Relaxed structures from a DFT study of La on Ga's site in ZnInGaO4 (R3m)

They can include metastable forms and reference structures, such as a clean host or a free molecule. Learned potentials proposed many of the starting structures, and made any amorphous part.

A periodic cell (Ga8In9LaO36Zn9), relaxed in r2SCAN:
63
Lattice="-4.966 -8.6013 0 4.966 -8.6013 0 -1.6553 -4.7785 8.5883" pbc="T T T"
Zn -4.956 -8.611 0.019
O 1.648 -12.423 0.115
O -0.024 -15.291 0.549
O -1.684 -12.445 0.547
O -0.002 -9.527 0.548
O 3.295 -9.54 0.549
O -1.63 -6.703 0.538
O 0.021 -3.847 0.538
O -3.294 -9.572 0.573
O 1.652 -6.694 0.56
La 1.66 -12.427 2.42
O 0.015 -17.213 2.487
O 1.656 -14.648 2.494
O -1.651 -14.34 2.515
Ga -1.728 -12.43 2.528
O -3.31 -11.458 2.541
O -0.261 -11.32 2.477
O 3.583 -11.314 2.49
Ga -3.311 -9.56 2.54
Ga -0.034 -9.494 2.529
O -1.667 -8.61 2.54
O 1.659 -8.607 2.517
Ga -1.612 -6.753 2.529
Ga 1.652 -6.691 2.519
O 0 -5.737 2.484
Ga 0.075 -3.833 2.529
Ga -0.038 -15.359 2.551
Ga 3.349 -9.492 2.552
O -1.653 -18.145 4.506
O -3.325 -15.285 4.452
O -0.013 -15.303 4.506
O -4.977 -12.462 4.482
O -1.641 -12.441 4.487
O 0.019 -9.565 4.488
O -3.331 -9.548 4.483
O -1.63 -6.667 4.483
O 1.65 -12.423 4.702
In -1.666 -14.334 5.536
In -3.309 -11.481 5.507
In -1.646 -8.6 5.509
In 1.646 -8.596 5.535
In -0.009 -17.199 5.64
In 1.658 -14.349 5.618
In -0.018 -11.46 5.647
In 3.322 -11.467 5.62
In 0.003 -5.738 5.567
O -1.712 -16.216 6.58
O -3.313 -13.376 6.601
O -0.039 -13.402 6.64
O -4.944 -10.558 6.58
O -1.681 -10.5 6.6
O 1.653 -10.471 6.641
O -3.263 -7.644 6.581
O -0.006 -7.648 6.601
O -1.624 -4.798 6.658
Zn -1.745 -16.198 8.52
Zn -4.964 -10.603 8.525
Zn -3.233 -7.607 8.526
Zn -3.316 -13.385 8.551
Zn -0.004 -13.38 8.584
Zn -1.653 -10.521 8.56
Zn 1.648 -10.518 8.586
Zn -0.002 -7.647 8.55

A periodic cell (Ga8In9LaO36Zn9, charge +2), relaxed in r2SCAN:
63
Lattice="-4.966 -8.6013 0 4.966 -8.6013 0 -1.6553 -4.7785 8.5883" pbc="T T T"
Zn -4.924 -8.711 0.047
Zn 1.683 -8.583 0.041
Zn -3.278 -6.128 0.029
Zn 3.269 -5.719 0.01
O -0.13 -15.397 0.462
O -1.832 -12.432 0.468
O -0.012 -9.414 0.496
O -1.49 -6.745 0.515
O -3.206 -9.567 0.577
O 3.324 -9.587 0.566
O 1.633 -6.668 0.555
O 0.071 -3.804 0.594
O 2.379 -12.057 1.214
O 1.624 -14.804 2.144
O -0.357 -11.29 2.137
Ga -0.096 -15.502 2.449
O -1.609 -14.304 2.446
Ga -1.856 -12.385 2.425
O 3.139 -11.595 2.435
O -0.032 -17.338 2.488
Ga -3.282 -9.561 2.519
Ga 3.255 -9.592 2.528
Ga -0.018 -9.5 2.477
O 1.662 -8.593 2.477
Ga -1.597 -6.744 2.484
Ga 1.677 -6.676 2.497
Ga -0.024 -3.856 2.534
O -3.412 -11.447 2.627
O 0.019 -5.736 2.58
O -1.64 -8.601 2.664
La 1.058 -12.79 2.975
O -3.235 -15.292 4.433
O 0.074 -15.213 4.41
O -1.478 -12.403 4.396
O 0.09 -9.665 4.433
O -1.735 -6.563 4.436
O -1.63 -18.233 4.462
O -5.062 -12.335 4.469
O -3.344 -9.535 4.469
O 1.734 -12.383 4.957
In -1.616 -8.583 5.34
In 0.016 -5.707 5.424
In -0.004 -17.183 5.525
In -1.611 -14.312 5.502
In -3.278 -11.446 5.452
In 1.68 -8.592 5.494
In 1.716 -14.347 5.824
In 0.004 -11.404 5.827
In 3.378 -11.427 5.822
O -3.295 -13.337 6.48
O -0.022 -7.621 6.476
O -1.622 -16.23 6.635
O -1.692 -10.428 6.574
O -3.282 -7.704 6.567
O -0.037 -13.409 6.678
O -4.893 -10.451 6.731
O 1.685 -10.37 6.679
O -1.504 -4.841 6.71
Zn -3.297 -13.353 8.426
Zn -3.067 -7.572 8.417
Zn -0.06 -7.591 8.415
Zn -2.011 -16.021 8.537
Zn -1.627 -10.455 8.529

A periodic cell (Ga8In9LaO36Zn9, charge +1, atomic moments summing to 0.9 μB), relaxed in r2SCAN:
63
Lattice="-4.966 -8.6013 0 4.966 -8.6013 0 -1.6553 -4.7785 8.5883" pbc="T T T"
Zn -4.954 -8.62 0.037
Zn 1.636 -8.6 0.014
Zn 3.281 -5.737 0.011
O 1.641 -12.426 0.199
O -0.058 -15.301 0.532
O -1.708 -12.449 0.54
O -0.015 -9.518 0.543
O 3.284 -9.529 0.536
O -1.607 -6.722 0.54
O 0.035 -3.862 0.544
O -3.291 -9.575 0.582
O 1.637 -6.695 0.571
O 1.643 -14.659 2.386
O -0.276 -11.32 2.406
O 3.568 -11.319 2.416
O 0.005 -17.218 2.482
O -1.661 -14.342 2.518
Ga -1.745 -12.434 2.529
La 1.644 -12.432 2.51
Ga -3.316 -9.565 2.549
Ga -0.042 -9.491 2.533
O 1.652 -8.613 2.517
Ga -1.616 -6.761 2.533
Ga 1.644 -6.697 2.53
O -0.009 -5.739 2.524
Ga 0.069 -3.836 2.538
Ga -0.056 -15.367 2.553
O -3.321 -11.462 2.568
Ga 3.339 -9.494 2.558
O -1.674 -8.614 2.577
O -1.658 -18.175 4.51
O -3.32 -15.299 4.463
O 0.007 -15.293 4.503
O -5.013 -12.437 4.493
O -1.626 -12.436 4.485
O -3.347 -9.55 4.495
O 0.019 -9.593 4.487
O -1.683 -6.654 4.487
O 1.645 -12.431 4.741
In -1.668 -14.337 5.534
In -3.318 -11.483 5.512
In -1.656 -8.604 5.502
In 1.642 -8.604 5.539
In -0.011 -5.739 5.547
In -0.014 -17.205 5.622
In 1.649 -14.362 5.691
In -0.035 -11.46 5.68
In 3.323 -11.465 5.688
O -1.698 -16.228 6.6
O -3.323 -13.38 6.587
O -4.941 -10.542 6.635
O -1.696 -10.497 6.604
O -3.281 -7.669 6.625
O -0.019 -7.649 6.586
O -0.053 -13.405 6.657
O 1.641 -10.472 6.655
O -1.624 -4.807 6.675
Zn -1.754 -16.202 8.543
Zn -3.326 -13.39 8.534
Zn -0.012 -7.641 8.536
Zn -4.96 -10.623 8.586
Zn -1.657 -10.521 8.558
Zn -3.225 -7.615 8.573

A periodic cell (Ga24In25LaO100Zn25), relaxed in r2SCAN:
175
Lattice="-8.2766 -4.7785 8.5883 0 9.557 8.5883 -8.2766 4.7785 -8.5883" pbc="T T T"
Ga -9.922 3.826 -6.058
Ga -6.626 3.826 -6.06
O -8.274 4.778 -6.1
Ga -8.274 6.68 -6.058
O -9.915 3.83 -4.112
O -6.634 3.831 -4.114
O -8.274 6.672 -4.112
In -9.933 1.908 -3.063
In -6.615 1.909 -3.071
In -11.589 4.775 -3.067
In -4.96 4.775 -3.07
In -9.929 7.649 -3.067
In -6.619 7.649 -3.063
In -13.241 1.909 -3.031
In -3.308 1.91 -3.032
In -8.274 4.778 -2.972
In -8.273 10.513 -3.031
O -8.272 2.819 -2.023
O -11.584 2.867 -1.991
O -4.965 2.867 -1.995
O -9.972 5.758 -2.022
O -6.577 5.755 -2.023
O -8.275 8.599 -1.991
Zn -8.272 2.768 -0.076
Zn -10.014 5.783 -0.072
Zn -6.533 5.781 -0.075
Zn -11.594 2.86 -0.028
Zn -4.952 2.859 -0.031
Zn -8.274 8.611 -0.029
O -8.273 4.778 0.133
O -9.96 1.895 0.538
O -6.585 1.891 0.538
O -11.617 4.758 0.538
O -4.929 4.758 0.537
O -9.929 7.683 0.538
O -6.621 7.68 0.538
O -13.248 1.906 0.556
O -3.299 1.905 0.557
O -8.274 10.521 0.556
La -8.27 4.776 2.438
Ga -11.602 -0.973 2.525
Ga -8.273 -0.962 2.533
Ga -4.943 -0.974 2.526
O -9.951 -0.056 2.506
O -6.594 -0.056 2.525
O -13.244 -0.004 2.514
O -3.303 -0.004 2.513
Ga -9.98 1.821 2.535
Ga -6.57 1.821 2.532
Ga -13.243 1.909 2.522
Ga -3.305 1.909 2.522
O -8.274 2.536 2.487
O -14.9 2.864 2.512
O -11.582 2.867 2.505
O -4.966 2.868 2.503
O -1.647 2.863 2.513
Ga -14.914 4.769 2.526
Ga -11.683 4.779 2.531
Ga -4.861 4.78 2.532
Ga -1.627 4.769 2.526
O -13.295 5.74 2.523
O -3.248 5.739 2.525
O -10.207 5.894 2.482
O -6.333 5.899 2.486
Ga -13.244 7.647 2.532
Ga -3.303 7.646 2.533
Ga -9.98 7.73 2.531
Ga -6.567 7.733 2.535
O -11.618 8.645 2.523
O -8.274 8.598 2.506
O -4.927 8.647 2.506
Ga -11.587 10.533 2.527
Ga -8.274 10.515 2.522
Ga -4.958 10.536 2.525
O -9.929 11.473 2.512
O -6.618 11.472 2.514
O -11.587 -0.966 4.475
O -8.277 -0.953 4.479
O -4.958 -0.968 4.477
O -13.228 1.919 4.461
O -9.941 1.908 4.5
O -6.608 1.913 4.499
O -3.32 1.917 4.46
O -14.906 4.777 4.478
O -11.587 4.769 4.499
O -4.961 4.767 4.499
O -1.64 4.778 4.477
O -13.237 7.643 4.48
O -3.313 7.645 4.479
O -9.923 7.651 4.499
O -6.623 7.655 4.5
O -11.589 10.521 4.478
O -8.276 10.497 4.461
O -4.957 10.518 4.475
O -8.273 4.777 4.729
In -6.613 -0.005 5.547
In -3.302 5.73 5.547
In -8.273 -2.869 5.551
In -9.934 -0.005 5.554
In -11.59 2.862 5.563
In -4.956 2.862 5.564
In -13.247 5.732 5.55
In -14.895 8.6 5.55
In -11.587 8.606 5.55
In -8.273 8.607 5.563
In -4.963 8.606 5.554
In -1.652 8.6 5.551
In -8.276 2.84 5.653
In -9.949 5.745 5.655
In -6.597 5.747 5.653
O -9.928 -1.916 6.61
O -6.621 -1.914 6.609
O -11.59 0.941 6.607
O -8.273 0.928 6.632
O -4.96 0.943 6.606
O -13.251 3.826 6.613
O -3.296 3.824 6.606
O -14.898 6.692 6.61
O -11.607 6.701 6.63
O -4.94 6.701 6.632
O -1.652 6.691 6.609
O -13.245 9.556 6.61
O -9.938 9.563 6.613
O -6.61 9.567 6.607
O -3.304 9.556 6.61
O -9.969 3.798 6.67
O -6.58 3.799 6.668
O -8.273 6.735 6.67
Zn -9.925 -1.918 8.577
Zn -6.622 -1.916 8.576
Zn -11.564 0.949 8.565
Zn -8.271 0.947 8.596
Zn -4.979 0.952 8.564
Zn -13.231 3.84 8.579
Zn -9.939 3.814 8.624
Zn -6.607 3.815 8.623
Zn -3.314 3.838 8.564
Zn -14.898 6.695 8.576
Zn -11.589 6.692 8.594
Zn -8.272 6.7 8.624
Zn -4.955 6.691 8.597
Zn -1.651 6.694 8.576
Zn -9.94 9.539 8.579
Zn -6.605 9.541 8.565
Zn -13.247 9.555 8.576
Zn -3.301 9.555 8.577
O -8.273 -2.869 9.143
O -9.919 -0.013 9.144
O -6.622 -0.012 9.144
O -3.301 5.742 9.144
O -13.246 5.751 9.143
O -14.897 8.601 9.144
O -11.602 8.597 9.143
O -4.949 8.598 9.144
O -1.652 8.6 9.143
O -11.599 2.851 9.159
O -8.272 2.859 9.156
O -4.944 2.855 9.159
O -9.934 5.736 9.155
O -6.612 5.736 9.156
O -8.268 8.62 9.159
O -8.27 0.956 11.095
Ga -8.273 2.865 11.121
O -9.925 3.822 11.097
O -6.62 3.823 11.096
Ga -9.929 5.733 11.121
Ga -6.617 5.733 11.121
O -11.581 6.687 11.096
O -8.273 6.685 11.097
O -4.963 6.686 11.095
O -8.275 2.866 13.065
O -9.93 5.733 13.067
O -6.619 5.733 13.066
O -8.274 4.777 15.198
Zn -8.275 4.778 17.167

A periodic cell (Ga8In9LaO36Zn9), relaxed in HSE06:
63
Lattice="-4.966 -8.6013 0 4.966 -8.6013 0 -1.6553 -4.7785 8.5883" pbc="T T T"
Zn -4.959 -8.609 0.016
O 1.65 -12.424 0.142
O -0.024 -15.289 0.547
O -1.681 -12.439 0.549
O -0.003 -9.532 0.549
O 3.293 -9.542 0.547
O -1.634 -6.7 0.542
O 0.017 -3.842 0.541
O -3.295 -9.57 0.574
O 1.652 -6.692 0.568
La 1.66 -12.428 2.431
O 0.013 -17.212 2.49
Ga -0.036 -15.361 2.549
O 1.654 -14.641 2.497
O -1.65 -14.338 2.521
Ga -1.726 -12.427 2.528
O -3.31 -11.461 2.546
O -0.254 -11.324 2.482
O 3.574 -11.318 2.495
Ga -3.311 -9.56 2.537
Ga -0.036 -9.498 2.529
Ga 3.35 -9.494 2.549
O -1.664 -8.609 2.545
O 1.658 -8.609 2.522
Ga -1.616 -6.753 2.532
Ga 1.652 -6.691 2.524
O -0.003 -5.736 2.495
Ga 0.073 -3.83 2.532
O -1.654 -18.148 4.504
O -3.324 -15.287 4.457
O -0.011 -15.302 4.504
O -4.973 -12.458 4.487
O -1.643 -12.439 4.49
O -3.324 -9.552 4.478
O 0.016 -9.565 4.49
O -1.631 -6.672 4.487
O 1.652 -12.424 4.709
In -1.663 -14.333 5.534
In -3.307 -11.479 5.511
In -1.647 -8.603 5.512
In 1.647 -8.601 5.534
In -0.006 -17.202 5.623
In 1.658 -14.351 5.62
In -0.019 -11.46 5.649
In 3.323 -11.466 5.621
In 0.001 -5.737 5.564
O -1.704 -16.221 6.564
O -3.313 -13.378 6.594
O -0.037 -13.4 6.632
O -4.946 -10.552 6.567
O -1.677 -10.502 6.598
O 1.653 -10.475 6.633
O -3.269 -7.646 6.567
O -0.004 -7.647 6.594
O -1.625 -4.797 6.649
Zn -1.74 -16.201 8.509
Zn -4.966 -10.6 8.515
Zn -3.236 -7.606 8.516
Zn -3.316 -13.382 8.552
Zn -0.008 -13.378 8.584
Zn -1.655 -10.517 8.567
Zn 1.647 -10.513 8.585
Zn -0.004 -7.646 8.552

A periodic cell (Ga8In9LaO36Zn9, charge +1, net moment 1 μB), relaxed in HSE06:
63
Lattice="-4.966 -8.6013 0 4.966 -8.6013 0 -1.6553 -4.7785 8.5883" pbc="T T T"
Zn 1.633 -8.585 0.046
Zn 0.024 -0.112 0.029
O 0.006 -15.289 0.154
O 1.661 -12.43 0.172
O -0.022 -9.531 0.549
O 3.287 -9.547 0.529
O -1.567 -6.709 0.532
O 0.055 -3.84 0.543
O -1.702 -12.417 0.567
O -3.278 -9.587 0.591
O 1.652 -6.666 0.575
O 1.512 -14.817 2.221
O -0.026 -17.17 2.402
O -1.559 -14.386 2.425
La 1.662 -12.56 2.49
Ga -1.706 -12.425 2.529
O -0.197 -11.356 2.464
O 3.542 -11.336 2.46
Ga -3.316 -9.55 2.536
Ga -0.031 -9.515 2.519
Ga 3.327 -9.508 2.541
O 1.653 -8.601 2.497
Ga -1.641 -6.773 2.495
Ga 1.654 -6.683 2.515
O -0.015 -5.737 2.524
Ga 0.08 -3.824 2.513
O -3.297 -11.455 2.601
O -1.659 -8.618 2.571
Ga -0.073 -15.41 2.88
O -3.276 -15.253 4.436
O -1.734 -6.596 4.436
O -1.634 -18.116 4.494
O -1.624 -12.472 4.475
O -4.997 -12.43 4.466
O 0.017 -9.556 4.476
O -3.37 -9.494 4.464
O 0.008 -15.271 4.678
O 1.647 -12.431 4.746
In -3.303 -11.463 5.437
In -1.661 -8.57 5.457
In 1.648 -8.575 5.503
In -0.011 -5.717 5.484
In -1.691 -14.3 5.647
In -0.023 -11.437 5.637
In 3.328 -11.438 5.604
In -0.008 -17.197 5.727
In 1.67 -14.307 5.779
O -4.918 -10.551 6.546
O -0.02 -7.61 6.536
O -1.728 -16.222 6.605
O -3.354 -13.344 6.58
O -1.691 -10.479 6.556
O 1.658 -10.446 6.625
O -3.24 -7.647 6.613
O -0.053 -13.348 6.685
O -1.587 -4.771 6.669
Zn -3.317 -13.387 8.53
Zn -4.818 -10.56 8.471
Zn -1.628 -10.498 8.522
Zn 0.001 -7.638 8.497
Zn -1.725 -16.207 8.556
Zn 1.575 -10.446 8.566
Zn -3.229 -7.624 8.567

A periodic cell (Ga8In9LaO36Zn9, charge +2), relaxed in HSE06:
63
Lattice="-4.966 -8.6013 0 4.966 -8.6013 0 -1.6553 -4.7785 8.5883" pbc="T T T"
Zn -4.921 -8.682 0.031
Zn 1.673 -8.59 0.027
Zn -3.278 -6.145 0.006
Zn 3.275 -5.726 0.006
O -0.105 -15.375 0.481
O -1.8 -12.436 0.478
O -0.014 -9.437 0.498
O -1.519 -6.752 0.516
O -3.227 -9.572 0.575
O 3.335 -9.562 0.571
O 1.641 -6.677 0.56
O 0.072 -3.818 0.59
O 2.43 -12.014 1.244
O 1.631 -14.777 2.177
O -0.365 -11.282 2.167
Ga -1.846 -12.388 2.443
O 3.165 -11.571 2.418
O -0.029 -17.316 2.5
Ga -0.081 -15.48 2.465
O -1.615 -14.308 2.457
Ga -3.292 -9.563 2.522
Ga 3.261 -9.564 2.526
Ga -0.033 -9.497 2.488
O 1.65 -8.599 2.481
Ga -1.607 -6.755 2.5
Ga 1.671 -6.681 2.499
Ga -0.012 -3.869 2.532
O -3.408 -11.452 2.604
O -1.653 -8.605 2.628
O 0.008 -5.746 2.551
La 1.1 -12.751 2.959
O -3.254 -15.291 4.435
O 0.067 -15.22 4.427
O -1.496 -12.402 4.414
O 0.068 -9.646 4.448
O -1.635 -18.226 4.46
O -5.049 -12.353 4.467
O -3.336 -9.541 4.476
O -1.718 -6.595 4.455
O 1.726 -12.387 4.953
In -1.623 -8.591 5.376
In 0.012 -5.714 5.443
In -0.002 -17.189 5.516
In -1.616 -14.311 5.486
In -3.283 -11.449 5.458
In 1.671 -8.595 5.488
In 1.708 -14.348 5.802
In 0 -11.411 5.817
In 3.373 -11.428 5.787
O -3.296 -13.343 6.48
O -0.017 -7.626 6.489
O -1.63 -16.233 6.604
O -1.694 -10.446 6.577
O -3.293 -7.696 6.568
O -0.038 -13.411 6.665
O -4.906 -10.461 6.703
O 1.681 -10.382 6.665
O -1.52 -4.834 6.689
Zn -3.296 -13.364 8.437
Zn -0.046 -7.611 8.437
Zn -3.034 -7.542 8.419
Zn -2.025 -16.017 8.505
Zn -1.634 -10.479 8.541

A periodic cell (Ga8In9LaO36Zn9, charge +1, net moment 1 μB), relaxed in HSE06:
63
Lattice="-4.966 -8.6013 0 4.966 -8.6013 0 -1.6553 -4.7785 8.5883" pbc="T T T"
Zn -4.964 -8.617 0.024
Zn 1.637 -8.589 0.005
Zn 3.281 -5.742 0.004
O 1.641 -12.428 0.2
O -0.046 -15.305 0.546
O 3.287 -9.533 0.546
O -1.699 -12.448 0.552
O -3.303 -9.574 0.587
O -0.012 -9.526 0.552
O -1.619 -6.72 0.556
O 1.639 -6.691 0.587
O 0.03 -3.857 0.557
O 1.648 -14.639 2.437
O -0.261 -11.329 2.448
O 3.562 -11.325 2.446
O 0.002 -17.215 2.518
Ga -0.048 -15.359 2.548
O -1.657 -14.34 2.527
Ga -1.738 -12.433 2.539
La 1.647 -12.429 2.497
Ga -3.313 -9.568 2.54
Ga -0.044 -9.498 2.539
Ga 3.336 -9.497 2.549
O 1.65 -8.614 2.525
Ga -1.622 -6.761 2.549
Ga 1.646 -6.695 2.537
O -0.013 -5.738 2.541
O -3.318 -11.468 2.559
O -1.67 -8.612 2.562
Ga 0.069 -3.833 2.551
O -1.67 -18.174 4.507
O -3.316 -15.3 4.476
O -0.002 -15.287 4.506
O -4.998 -12.432 4.513
O -1.642 -12.437 4.501
O -3.329 -9.558 4.487
O 0.009 -9.58 4.501
O -1.676 -6.674 4.511
O 1.649 -12.434 4.692
In -0.013 -17.207 5.536
In -1.668 -14.334 5.536
In -3.313 -11.48 5.522
In -1.655 -8.61 5.519
In 1.638 -8.607 5.537
In -0.009 -5.74 5.547
In 1.646 -14.371 5.671
In -0.045 -11.454 5.663
In 3.328 -11.458 5.67
O -1.674 -16.246 6.586
O -3.326 -13.384 6.59
O -0.032 -13.392 6.63
O -4.946 -10.509 6.616
O -1.695 -10.5 6.608
O 1.641 -10.495 6.629
O -3.313 -7.68 6.613
O -0.014 -7.646 6.59
O -1.642 -4.796 6.65
Zn -1.84 -16.152 8.511
Zn -3.324 -13.39 8.547
Zn -4.964 -10.715 8.547
Zn -3.148 -7.567 8.542
Zn -0.011 -7.649 8.548
Zn -1.657 -10.524 8.575

A periodic cell (Ga8In9LaO36Zn9, charge +2), relaxed in DD-RSH-CAM:
63
Lattice="-4.966 -8.6013 0 4.966 -8.6013 0 -1.6553 -4.7785 8.5883" pbc="T T T"
Zn -4.922 -8.67 0.032
Zn 1.666 -8.59 0.029
Zn -3.283 -6.155 0.001
Zn 3.273 -5.728 0.009
O -0.101 -15.369 0.497
O -1.787 -12.438 0.494
O -0.019 -9.442 0.507
O -1.531 -6.752 0.523
O -3.236 -9.573 0.58
O 3.338 -9.548 0.573
O 1.639 -6.678 0.566
O 0.081 -3.819 0.593
O 2.479 -11.982 1.257
O 1.63 -14.763 2.203
O -0.365 -11.283 2.192
O 3.211 -11.543 2.409
O -0.023 -17.304 2.502
Ga -0.077 -15.466 2.478
O -1.623 -14.314 2.46
Ga -1.834 -12.394 2.457
Ga -3.294 -9.565 2.522
Ga -0.04 -9.497 2.492
Ga 3.27 -9.548 2.521
O 1.647 -8.603 2.476
Ga -1.614 -6.758 2.505
Ga 1.663 -6.685 2.501
O 0.001 -5.748 2.534
Ga 0.005 -3.871 2.53
O -3.398 -11.455 2.594
O -1.657 -8.605 2.611
La 1.137 -12.718 2.934
O -3.264 -15.295 4.431
O 0.053 -15.23 4.436
O -1.515 -12.411 4.422
O 0.061 -9.637 4.448
O -1.639 -18.221 4.456
O -5.045 -12.365 4.461
O -3.335 -9.547 4.471
O -1.709 -6.606 4.456
O 1.712 -12.395 4.955
In -1.628 -8.597 5.385
In 0.001 -17.197 5.513
In -1.624 -14.314 5.485
In -3.288 -11.449 5.461
In 1.665 -8.601 5.489
In 0.008 -5.718 5.452
In 1.698 -14.357 5.785
In -0.011 -11.415 5.806
In 3.368 -11.431 5.769
O -3.303 -13.346 6.477
O -0.017 -7.629 6.487
O -1.636 -16.239 6.589
O -1.695 -10.453 6.573
O -3.294 -7.695 6.56
O -0.043 -13.414 6.657
O -4.917 -10.474 6.685
O 1.674 -10.393 6.656
O -1.534 -4.835 6.678
Zn -3.298 -13.365 8.446
Zn -0.034 -7.619 8.45
Zn -3.004 -7.521 8.416
Zn -2.032 -16.013 8.501
Zn -1.639 -10.483 8.552

A periodic cell (Ga8In9LaO36Zn9, charge +1, net moment 1 μB), relaxed in DD-RSH-CAM:
63
Lattice="-4.966 -8.6013 0 4.966 -8.6013 0 -1.6553 -4.7785 8.5883" pbc="T T T"
Zn -4.96 -8.618 0.034
Zn 1.631 -8.591 0.014
Zn 3.278 -5.737 0.013
O 1.644 -12.428 0.166
O -0.054 -15.31 0.554
O -1.706 -12.445 0.561
O -3.3 -9.575 0.599
O -0.018 -9.521 0.562
O 3.289 -9.524 0.555
O -1.611 -6.727 0.562
O 1.638 -6.692 0.595
O 0.04 -3.86 0.563
O 1.648 -14.631 2.409
O -0.248 -11.337 2.428
O 3.553 -11.331 2.42
O 0.002 -17.215 2.515
O -1.654 -14.338 2.52
Ga -1.736 -12.427 2.543
Ga -3.313 -9.567 2.549
Ga -0.048 -9.503 2.543
O 1.649 -8.618 2.519
Ga 1.645 -6.695 2.538
O -0.017 -5.736 2.534
Ga -0.045 -15.362 2.552
La 1.649 -12.432 2.552
O -3.318 -11.467 2.561
Ga 3.34 -9.5 2.553
O -1.67 -8.613 2.564
Ga -1.625 -6.763 2.551
Ga 0.068 -3.829 2.553
O -1.671 -18.177 4.504
O -3.318 -15.299 4.468
O 0 -15.284 4.502
O -5.003 -12.434 4.506
O -1.636 -12.436 4.496
O -3.331 -9.558 4.49
O 0.011 -9.585 4.495
O -1.677 -6.669 4.504
O 1.648 -12.431 4.734
In -0.013 -17.206 5.538
In -1.669 -14.334 5.527
In -3.315 -11.482 5.514
In -1.655 -8.608 5.51
In 1.638 -8.607 5.529
In -0.01 -5.74 5.539
In 1.646 -14.365 5.679
In -0.041 -11.456 5.676
In 3.323 -11.461 5.679
O -1.682 -16.242 6.573
O -3.326 -13.384 6.578
O -0.047 -13.401 6.636
O -4.95 -10.518 6.613
O -1.695 -10.499 6.597
O 1.641 -10.477 6.636
O -3.307 -7.673 6.608
O -0.015 -7.646 6.578
O -1.629 -4.805 6.655
Zn -1.875 -16.132 8.503
Zn -3.322 -13.39 8.546
Zn -4.962 -10.757 8.548
Zn -0.009 -7.649 8.547
Zn -3.11 -7.547 8.542
Zn -1.655 -10.524 8.574

A periodic cell (Ga8In9LaO36Zn9), relaxed in DD-RSH-CAM:
63
Lattice="-4.966 -8.6013 0 4.966 -8.6013 0 -1.6553 -4.7785 8.5883" pbc="T T T"
Zn -4.959 -8.608 0.021
Zn 1.647 -8.6 0
Zn 3.302 -5.733 0.002
O 1.651 -12.424 0.161
O -0.022 -15.289 0.555
O -1.68 -12.438 0.558
O -3.295 -9.57 0.583
O -0.003 -9.534 0.558
O 3.294 -9.543 0.555
O -1.635 -6.701 0.551
O 1.652 -6.692 0.579
O 0.017 -3.841 0.551
O 0.013 -17.212 2.488
Ga -0.034 -15.362 2.55
O 1.655 -14.642 2.494
O -1.649 -14.338 2.519
Ga -1.727 -12.424 2.532
La 1.658 -12.427 2.467
O -3.31 -11.462 2.544
O -0.257 -11.323 2.479
O 3.575 -11.318 2.491
Ga -3.311 -9.56 2.54
Ga -0.039 -9.499 2.532
O -1.664 -8.609 2.543
O 1.658 -8.61 2.52
Ga -1.618 -6.755 2.535
Ga 1.652 -6.691 2.528
O -0.004 -5.735 2.494
Ga 0.073 -3.827 2.535
Ga 3.353 -9.496 2.55
O -1.657 -18.148 4.502
O -3.323 -15.287 4.456
O -0.013 -15.3 4.502
O -4.971 -12.458 4.486
O -1.647 -12.44 4.49
O -3.32 -9.555 4.476
O 0.015 -9.561 4.49
O -1.63 -6.674 4.486
O 1.653 -12.425 4.738
In -1.663 -14.333 5.527
In -3.308 -11.479 5.505
In -1.647 -8.603 5.506
In 1.647 -8.6 5.527
In -0.005 -17.202 5.606
In 1.658 -14.355 5.616
In -0.021 -11.459 5.642
In 3.327 -11.465 5.617
In 0.001 -5.737 5.553
O -1.702 -16.223 6.549
O -3.314 -13.38 6.584
O -0.038 -13.399 6.626
O -4.947 -10.548 6.553
O -1.676 -10.503 6.59
O 1.651 -10.474 6.627
O -3.272 -7.647 6.553
O -0.003 -7.646 6.583
O -1.624 -4.799 6.641
Zn -1.739 -16.202 8.503
Zn -4.965 -10.601 8.51
Zn -3.236 -7.607 8.51
Zn -3.315 -13.382 8.554
Zn -1.655 -10.517 8.572
Zn -0.003 -7.647 8.554

A periodic cell (Ga8In9LaO36Zn9, charge +1, net moment 1 μB), relaxed in DD-RSH-CAM:
63
Lattice="-4.966 -8.6013 0 4.966 -8.6013 0 -1.6553 -4.7785 8.5883" pbc="T T T"
Zn 1.633 -8.587 0.049
Zn 0.025 -0.128 0.02
O 0.002 -15.289 0.124
O 1.664 -12.425 0.192
O 3.292 -9.545 0.539
O -1.578 -6.707 0.542
O -1.701 -12.416 0.572
O -3.281 -9.587 0.6
O -0.022 -9.531 0.557
O 1.648 -6.665 0.587
O 0.053 -3.839 0.55
O 1.523 -14.787 2.25
O -0.021 -17.164 2.404
O -1.551 -14.39 2.425
La 1.665 -12.524 2.506
Ga -1.707 -12.423 2.531
O -0.211 -11.347 2.467
O 3.55 -11.331 2.461
Ga -3.311 -9.555 2.538
Ga -0.034 -9.511 2.523
Ga 3.332 -9.506 2.542
O 1.655 -8.602 2.495
Ga -1.643 -6.771 2.503
Ga 1.656 -6.685 2.521
O -0.014 -5.735 2.519
Ga 0.077 -3.822 2.521
O -3.299 -11.461 2.588
O -1.662 -8.616 2.555
Ga -0.06 -15.404 2.881
O -3.276 -15.257 4.437
O -1.727 -6.607 4.44
O -1.633 -18.122 4.494
O -1.627 -12.474 4.475
O -4.995 -12.433 4.474
O 0.013 -9.553 4.477
O -3.362 -9.503 4.461
O 0.01 -15.274 4.676
O 1.648 -12.432 4.762
In -3.305 -11.468 5.438
In -1.66 -8.573 5.458
In 1.649 -8.579 5.493
In -0.01 -5.721 5.48
In -1.69 -14.304 5.638
In -0.023 -11.439 5.637
In 3.326 -11.443 5.613
In -0.006 -17.204 5.704
In 1.671 -14.309 5.774
O -4.921 -10.548 6.539
O -0.016 -7.614 6.53
O -1.722 -16.226 6.589
O -3.35 -13.351 6.572
O -1.691 -10.484 6.551
O 1.649 -10.438 6.612
O -3.246 -7.65 6.601
O -0.057 -13.355 6.677
O -1.586 -4.786 6.653
Zn -1.724 -16.207 8.548
Zn -3.316 -13.385 8.536
Zn -4.814 -10.544 8.473
Zn -1.636 -10.5 8.535
Zn 0.002 -7.638 8.504
Zn 1.551 -10.436 8.561
Zn -3.232 -7.623 8.564
